Magnetic moments of CaSb2Co2O7 (C2)

The starting structure is that of BaSb2Al2O7 (R32), with Al replaced by Co, and Ba replaced by Ca.

VASP relaxed the atoms and the lattice in PBE+U, with PBE PAW potentials (O, Ca_pv, Co, Sb), a 520 eV cutoff, Gaussian smearing of 0.05 eV, U = 3.32 eV on Co d and 4×4×3 k-points along the computed cell's own vectors. r2SCAN was run once at that geometry, with no U, from the same starting spins. The spins are collinear and spin–orbit coupling is left out, so no moment has an orbital part. An atom's moment is the part within a sphere round it, so the atoms' moments needn't add up to the cell's. In a test, such moments on V to Ni lay typically 0.2 to 0.4 μB from measured ordered moments. In a test, a search of spin orders like the one below ended with antiparallel spins for three in four known antiferromagnets, and with parallel ones for seven in eight ferromagnets.

Computing times, on virtual CPUs of a shared server
Method | k-points | Work | Runs | Total CPU time
PBE+U (VASP) | 4×4×3 | 1 cell of 24 atoms, relaxed | 30 | 27 h
r2SCAN (VASP) | 4×4×3 | 1 cell of 24 atoms, fixed geometry | 1 | 1.7 h
A total includes any relaxation, mostly from another method's geometry, and further runs for band edges, spin states, other properties or references, whose cells and meshes can differ.

The PBE+U formation energy is against the pure elements, each relaxed by the same method but with no U on Co. It includes the fitted corrections of Wang et al. (2021) that the Materials Project uses: −0.687 eV for each O and −1.638 eV for each Co. In a test on known compounds, such values lay typically 0.05 eV per atom from measured enthalpies, and over 0.18 in one case of ten. It doesn't show whether the crystal is stable against other compounds.

Net spin moment of the 24-atom cell: PBE+U gives 0.00 μB, r2SCAN gives 0.00 μB
Formation energy: PBE+U gives −1.804 eV/atom
Volume: PBE+U gives 16.35 Å³ per atom

In PBE+U the state given has antiparallel spins that cancel, and a gap at the computed k-points. Its spins started with sizes of 4 μB on Co. The cell was doubled to hold this order. The crystal was first relaxed from a start with parallel spins, and two other patterns of signs were then tried at that geometry. The lower lay 181 meV per atom of Co below the first state, so it was relaxed in its turn and is the one given. The first had parallel spins, with a net moment of 16.00 μB for this cell. An order that wasn't tried may lie lower. The relaxation kept the symmetry of the atoms and their starting spins. Any distortions of under 0.02 Å were then averaged out. The crystal started in the space group R32 and ended in C2. That change may belong to this one state at 0 K, and need not be seen in a sample.

The crystal is monoclinic (C2). Its 24-atom cell in JSON:
{"lattice_angstrom": [[5.3362, 0.0, 0.0], [-2.6681, -1.6189, -7.7406], [0.0, 9.5066, 0.0417]], "species": ["O", "O", "O", "O", "O", "O", "O", "O", "O", "O", "O", "O", "O", "O", "Ca", "Ca", "Co", "Co", "Co", "Co", "Sb", "Sb", "Sb", "Sb"], "fractional": [[0.3267, 0.3022, 0.8893], [0.7876, 0.31, 0.7232], [0.3212, 0.3067, 0.5352], [0.9776, 0.69, 0.7768], [0.5245, 0.6978, 0.6107], [0.0618, 0.0, 0.0], [0.5145, 0.6933, 0.9648], [0.8267, 0.3022, 0.3893], [0.2876, 0.31, 0.2232], [0.8212, 0.3067, 0.0352], [0.4776, 0.69, 0.2768], [0.0245, 0.6978, 0.1107], [0.5618, 0.0, 0.5], [0.0145, 0.6933, 0.4648], [0.2468, 0.5, 0.75], [0.7468, 0.5, 0.25], [0.613, 0.2291, 0.5382], [0.8839, 0.7709, 0.9618], [0.113, 0.2291, 0.0382], [0.3839, 0.7709, 0.4618], [0.9101, 0.8277, 0.6409], [0.5824, 0.1723, 0.8591], [0.4101, 0.8277, 0.1409], [0.0824, 0.1723, 0.3591]]}

Spin moments in μB, in the same order of atoms:
PBE+U: −0.14 0.15 0.15 0.15 −0.14 0.00 0.15 0.14 −0.15 −0.15 −0.15 0.14 0.00 −0.15 0.00 0.00 2.92 2.92 −2.92 −2.92 −0.01 −0.01 0.01 0.01
r2SCAN: −0.16 0.17 0.17 0.17 −0.16 0.00 0.17 0.16 −0.17 −0.17 −0.17 0.16 0.00 −0.17 0.00 0.00 2.85 2.85 −2.85 −2.85 −0.01 −0.01 0.01 0.01